RbMgSbBr6 (P312)

The starting structure is a calculated one from the Alexandria database (agm005070253).

How was it computed?
We optimised the atoms and lattice with plane-wave HSE06, keeping the symmetry. For comparison we relaxed it with r2SCAN and the machine-learned potential PET-OMat-S.

Computing times, on virtual CPUs of a shared Intel Xeon server
Method | k-points | One run
HSE06 | 4×4×3 | 2.2 min on 2 CPUs
r2SCAN | 4×4×3 | 94 s on 1 CPU
r2SCAN+D3(BJ) | 4×4×3 | 32 s on 1 CPU
HSEsol | 2×2×2 | 54 s on 1 CPU
PET-OMat-S | n/a | under 1 s on 1 CPU
One run is the wall time to compute the 9-atom cell from scratch, at fixed geometry with those k-points, plus any analysis of its bands, orbitals and charges, which differs between methods. Semilocal runs correct the energies, forces and stresses of HSEsol for a coarse k-mesh, and a single run's time leaves them out.

Spin-orbit coupling is left out of the properties listed below, though the crystal holds Sb. The formation energy's elemental references include the Br2 molecule.

Where are the atoms?
The crystal is trigonal (P312). Its primitive cell in JSON:
{"lattice_angstrom": [[7.1334, 0.0, 0.0], [-3.5667, 6.1777, 0.0], [0.0, 0.0, 7.7214]], "species": ["Mg", "Br", "Br", "Br", "Br", "Br", "Br", "Rb", "Sb"], "fractional": [[0.3333, 0.6667, 0.5], [0.0134, 0.377, 0.2963], [0.623, 0.6364, 0.2963], [0.3636, 0.9866, 0.2963], [0.623, 0.9866, 0.7037], [0.3636, 0.377, 0.7037], [0.0134, 0.6364, 0.7037], [0.0, 0.0, 0.0], [0.6667, 0.3333, 0.5]]}

Rb has 6 Br at 3.50 Å; Mg has 6 Br at 2.69 Å; Sb has 6 Br at 2.81 Å.

What does the calculation predict?
Property | HSE06 | r2SCAN | PET-OMat-S
Band gap (eV) | 3.79 | 3.35 | n/a
Formation energy (eV/atom) | −1.325 | −1.443 | −1.332
Volume per atom (Å³) | 37.81 | 37.18 | 38.64
Bulk modulus (GPa) | n/a | n/a | 12
Shear modulus (GPa) | n/a | n/a | 5

In HSE06 the gap is nearly direct.

What is known of its stability?
At 0 K, PBEsol in a DFT program finds no imaginary vibration at the zone centre.